Relaxed structures: La2AgAl7

One point defect at a time was put into La2AgAl7: Al vacancy (site 5 of 5); Al interstitial; La interstitial. The perfect cell has 30 atoms. Its lattice was held, and the atoms relaxed.

A neutral Al vacancy (site 5 of 5) in La2AgAl7 (P-4m2), 30-atom cell, relaxed in r2SCAN:
29
Lattice="4.3694 4.3694 0 -4.3694 8.7387 0 0 0 11.0672" pbc="T T T"
Al -2.185 6.554 0
Ag 0 8.739 0.005
Al 2.185 4.369 1.324
Al 2.176 8.663 1.412
Al -2.176 8.814 1.412
La 0 2.185 2.819
La -0.018 6.562 2.806
La 0.018 10.915 2.806
Al -2.173 4.357 4.008
Al 2.185 4.369 3.969
Al -2.196 8.751 4.008
Al -2.185 6.554 5.548
Al 0 8.739 5.542
Al -0.012 0.055 5.574
Al 2.134 2.196 5.57
Al 0.012 4.314 5.574
Al 2.235 6.542 5.57
Al 0.013 6.545 7.089
Al -0.013 10.933 7.089
Al 0 2.185 7.303
La 2.185 4.369 8.251
La -2.161 8.699 8.285
La 2.161 8.778 8.285
Al 0.141 6.506 9.713
Al -0.141 10.971 9.713
Al 1.756 2.186 10.864
Al 2.613 6.552 10.864
Ag 0.039 0.099 11.039
Ag -0.039 4.27 11.039

A neutral Al vacancy (site 5 of 5) in La2AgAl7 (P-4m2), 30-atom cell, relaxed in PBEsol:
29
Lattice="4.3201 4.3201 0 -4.3201 8.6401 0 0 0 11.0533" pbc="T T T"
Al -2.16 6.48 0.007
Ag 0 8.64 0.007
Al 2.16 4.32 1.303
Al 2.144 8.519 1.396
Al -2.144 8.761 1.396
La 0 2.16 2.798
La -0.033 6.486 2.807
La 0.033 10.794 2.807
Al -2.14 4.292 3.982
Al 2.16 4.32 3.951
Al -2.18 8.669 3.982
Al -2.16 6.48 5.533
Al 0 8.64 5.528
Al -0.01 0.097 5.602
Al 2.069 2.17 5.597
Al 0.01 4.223 5.602
Al 2.251 6.471 5.597
Al 0.021 6.466 7.092
Al -0.021 10.814 7.092
Al 0 2.16 7.513
La 2.16 4.32 8.232
La -2.128 8.579 8.272
La 2.128 8.701 8.272
Al 0.17 6.461 9.705
Al -0.17 10.819 9.705
Al 1.607 2.174 10.728
Al 2.713 6.466 10.728
Ag 0.045 0.05 11.016
Ag -0.045 4.27 11.016

A neutral Al interstitial in La2AgAl7 (P-4m2), 30-atom cell, relaxed in r2SCAN:
31
Lattice="4.3694 4.3694 0 -4.3694 8.7387 0 0 0 11.0672" pbc="T T T"
Ag -0.027 8.872 0.041
Al -2.174 6.391 0.133
Al 2.252 2.312 0.155
Al 3.885 4.381 0.298
Al 2.109 8.585 1.479
Al 1.809 4.39 1.642
Al -2.206 8.718 1.698
La -0.118 2.121 2.82
La -0.102 6.56 2.86
La -0.069 10.956 2.871
Al 2.188 8.68 3.966
Al 2.045 4.44 4.105
Al -2.215 8.742 4.238
Al 2.093 2.331 5.534
Al 4.195 4.445 5.524
Al -2.153 6.37 5.502
Al 0.159 8.7 5.513
Al -0.1 4.295 5.586
Al 2.218 6.602 5.581
Al 0.006 10.951 6.949
Al 0.029 6.495 7.021
Al -0.029 2.177 7.132
La -2.095 8.723 7.604
La 2.177 4.366 8.285
La 2.169 8.719 8.294
Al -0.07 6.664 9.564
Al 0.036 11.016 9.573
Al 0.025 2.157 9.703
Ag -2.706 8.747 10.287
Ag -0.126 4.443 11.012
Al 2.089 6.456 11.038

A neutral Al interstitial in La2AgAl7 (P-4m2), 30-atom cell, relaxed in PBEsol:
31
Lattice="4.3201 4.3201 0 -4.3201 8.6401 0 0 0 11.0533" pbc="T T T"
Ag 0.024 8.799 0.093
Al 2.23 2.275 0.168
Al -2.207 6.265 0.21
Al 3.914 4.332 0.312
Al 2.13 8.421 1.51
Al 1.785 4.36 1.608
Al -2.18 8.616 1.701
La -0.096 2.099 2.828
La -0.105 6.48 2.847
La -0.069 10.829 2.875
Al 2.022 4.398 4.049
Al 2.169 8.576 3.965
Al -2.199 8.651 4.221
Al 2.062 2.325 5.515
Al 4.129 4.402 5.509
Al -2.119 6.313 5.488
Al 0.14 8.588 5.5
Al -0.081 4.281 5.58
Al 2.156 6.512 5.579
Al 0 10.827 6.941
Al -0.045 2.171 7.124
Al 0.008 6.435 7.067
La -2.112 8.654 7.565
La 2.145 4.322 8.282
La 2.127 8.629 8.28
Al 0.02 10.884 9.539
Al -0.153 6.645 9.586
Al 0.053 2.118 9.668
Ag -2.563 8.577 10.251
Ag -0.13 4.397 10.97
Al 2.065 6.385 10.968

A neutral La interstitial in La2AgAl7 (P-4m2), 30-atom cell, relaxed in r2SCAN:
31
Lattice="4.3694 4.3694 0 -4.3694 8.7387 0 0 0 11.0672" pbc="T T T"
Ag 0.145 8.93 0.233
Al -2.072 10.75 0.166
Al -2.278 6.287 0.329
La 3.603 4.819 0.93
Al 0.858 3.748 1.259
Al -1.79 3.864 1.451
Al -2.058 8.573 1.757
La 0.112 6.448 2.768
La 0.122 10.762 3.081
La 0.168 2.039 3.473
Al 2.213 4.364 3.746
Al -2.015 4.217 3.995
Al -2.094 8.661 4.307
Al 0.156 4.486 5.548
Al -2.03 6.316 5.498
Al 0.271 8.645 5.501
Al 2.241 2.51 5.592
Al 4.121 4.383 5.613
Al 2.116 6.437 5.557
Al -0.027 2.303 7.018
Al 0.087 10.928 6.966
Al 0.033 6.567 7.115
La -2.175 8.867 7.5
La 2.127 8.817 8.161
La 2.246 4.417 8.328
Al -0.521 7.181 9.489
Al -0.021 10.979 9.604
Al -0.03 2.36 9.653
Ag -2.826 8.547 10.256
Ag -0.224 4.9 10.494
Al 1.726 6.702 10.622

A neutral La interstitial in La2AgAl7 (P-4m2), 30-atom cell, relaxed in PBEsol:
31
Lattice="4.3201 4.3201 0 -4.3201 8.6401 0 0 0 11.0533" pbc="T T T"
Al -2.018 10.663 0.225
Ag 0.166 8.812 0.285
Al -2.266 6.244 0.365
La 3.574 4.794 0.971
Al 0.845 3.809 1.227
Al -1.782 3.788 1.436
Al -2.04 8.496 1.762
La 0.102 6.393 2.786
La 0.134 10.646 3.082
La 0.186 2.029 3.404
Al 2.2 4.319 3.706
Al -1.991 4.176 3.959
Al -2.067 8.571 4.304
Al 0.156 4.419 5.526
Al -1.98 6.243 5.504
Al 2.108 6.366 5.545
Al 0.272 8.513 5.507
Al 2.215 2.461 5.564
Al 4.094 4.344 5.585
Al -0.023 2.273 7.032
Al 0.097 10.797 6.965
Al 0.054 6.441 7.181
La -2.142 8.758 7.481
La 2.087 8.685 8.142
La 2.254 4.328 8.31
Al -0.58 7.17 9.504
Al -0.014 2.292 9.645
Al -0.019 10.817 9.587
Ag -2.854 8.514 10.221
Ag -0.285 4.829 10.4
Al 1.676 6.572 10.591
